Relaxed structures: CuTiSn

In CuTiSn, every Cu atom was replaced by Co, Zn or Ru. Each began in the structure of CuTiSn, and the atoms and the lattice relaxed within its symmetry.

RuTiSn (P63mc), held on the lattice of CuTiSn, relaxed in PBE (GPAW):
{"group": "P6_3mc", "cell": {"a": 4.414, "c": 6.067}, "sites": [["Ru", "2b", "1/3", "2/3", 0.7978], ["Sn", "2b", "1/3", "2/3", 0.2407], ["Ti", "2a", 0, 0, 0.4835]]}
